Relaxed structures: H2CdO2

In H2CdO2, every Cd atom was replaced by Co or Pb. Each began in the structure of H2CdO2, and the atoms and the lattice relaxed within its symmetry.

H2CoO2 (Cm), spin-polarized, relaxed in PBEsol (VASP):
{"group": "Cm", "cell": {"a": 5.977, "b": 9.438, "c": 2.92, "beta": 118.29}, "sites": [["Co", "4b", 0.471, 0.3605, 0.9694], ["H", "2a", 0.1442, 0.5, 0.1654], ["H", "2a", 0.294, 0, 0.8796], ["H", "4b", 0.4904, 0.1512, 0.4792], ["O", "2a", 0.3006, 0, 0.2243], ["O", "2a", 0.3304, 0.5, 0.3281], ["O", "4b", 0.1105, 0.2664, 0.6077]]}

H2PbO2 (Cm), unstable to distortion according to a learned potential, relaxed in PBEsol (VASP):
{"group": "Cm", "cell": {"a": 6.439, "b": 11.36, "c": 3.936, "beta": 125.94}, "sites": [["H", "2a", 0.2356, 0.5, 0.3712], ["H", "2a", 0.3059, 0, 0.8601], ["H", "4b", 0.0237, 0.3815, 0.4475], ["O", "2a", 0.078, 0.5, 0.3569], ["O", "2a", 0.1211, 0, 0.5977], ["O", "4b", 0.4678, 0.2023, 0.487], ["Pb", "4b", 0.0317, 0.1582, 0.1145]]}

H2CoO2 (Cm), held on the lattice of H2CdO2, spin-polarized, relaxed in PBEsol (VASP):
{"group": "Cm", "cell": {"a": 6.569, "b": 10.051, "c": 3.431, "beta": 119.97}, "sites": [["Co", "4b", 0.0163, 0.1388, 0.0965], ["H", "2a", 0.1241, 0.5, 0.7395], ["H", "2a", 0.3321, 0, 0.0745], ["H", "4b", 0.4849, 0.1883, 0.5658], ["O", "2a", 0.2982, 0.5, 0.9315], ["O", "2a", 0.2996, 0, 0.3246], ["O", "4b", 0.0782, 0.229, 0.6577]]}
